Relaxed structures: W3MoSi8

Biaxial strain was applied to W3MoSi8 in the (001) plane. Positive strain is tensile. Indices refer to the conventional cell of the ordered crystal (C2/m). On the tetragonal axes of the simpler crystal in which Mo and W aren't told apart, (001) is of the type {103}. The atoms and the rest of the lattice relaxed, so that the only stress is the imposed one.

W3MoSi8 (C2/m), relaxed in PBEsol (VASP):
{"group": "C2/m", "cell": {"a": 12.386, "b": 3.201, "c": 8.45, "beta": 106.89}, "sites": [["Mo", "2d", 0, 0.5, 0.5], ["Si", "4i", 0.0833, 0, 0.7484], ["Si", "4i", 0.0838, 0.5, 0.2494], ["Si", "4i", 0.1662, 0, 0.501], ["Si", "4i", 0.1663, 0.5, 0.0007], ["W", "2a", 0, 0, 0], ["W", "4i", 0.25, 0.5, 0.75]]}

W3MoSi8 (C2/m), -1.5% biaxial strain in the (001) plane, relaxed in PBEsol (VASP):
{"group": "C2/m", "cell": {"a": 12.2, "b": 3.153, "c": 8.486, "beta": 106.6}, "sites": [["Mo", "2d", 0, 0.5, 0.5], ["Si", "4i", 0.0829, 0, 0.7484], ["Si", "4i", 0.0834, 0.5, 0.2494], ["Si", "4i", 0.1664, 0, 0.5009], ["Si", "4i", 0.1666, 0.5, 0.0006], ["W", "2a", 0, 0, 0], ["W", "4i", 0.25, 0.5, 0.75]]}

W3MoSi8 (C2/m), +1.5% biaxial strain in the (001) plane, relaxed in PBEsol (VASP):
{"group": "C2/m", "cell": {"a": 12.572, "b": 3.249, "c": 8.416, "beta": 107.17}, "sites": [["Mo", "2d", 0, 0.5, 0.5], ["Si", "4i", 0.0836, 0, 0.7483], ["Si", "4i", 0.0841, 0.5, 0.2493], ["Si", "4i", 0.166, 0.5, 0.0008], ["Si", "4i", 0.166, 0, 0.5012], ["W", "2a", 0, 0, 0], ["W", "4i", 0.25, 0, 0.25]]}

W3MoSi8 (C2/m), +3% biaxial strain in the (001) plane, relaxed in PBEsol (VASP):
{"group": "C2/m", "cell": {"a": 12.757, "b": 3.297, "c": 8.382, "beta": 107.46}, "sites": [["Mo", "2d", 0, 0.5, 0.5], ["Si", "4i", 0.0839, 0, 0.7483], ["Si", "4i", 0.0843, 0.5, 0.2492], ["Si", "4i", 0.1658, 0.5, 0.0009], ["Si", "4i", 0.1659, 0, 0.5014], ["W", "2a", 0, 0, 0], ["W", "4i", 0.25, 0, 0.2499]]}

W3MoSi8 (C2/m), +3% biaxial strain in the (001) plane, other dimensions held, relaxed in PBEsol (VASP):
{"group": "C2/m", "cell": {"a": 12.757, "b": 3.297, "c": 8.472, "beta": 107.36}, "sites": [["Mo", "2d", 0, 0.5, 0.5], ["Si", "4i", 0.0838, 0, 0.748], ["Si", "4i", 0.0843, 0.5, 0.2488], ["Si", "4i", 0.1658, 0.5, 0.0012], ["Si", "4i", 0.166, 0, 0.5016], ["W", "2a", 0, 0, 0], ["W", "4i", 0.25, 0, 0.2499]]}
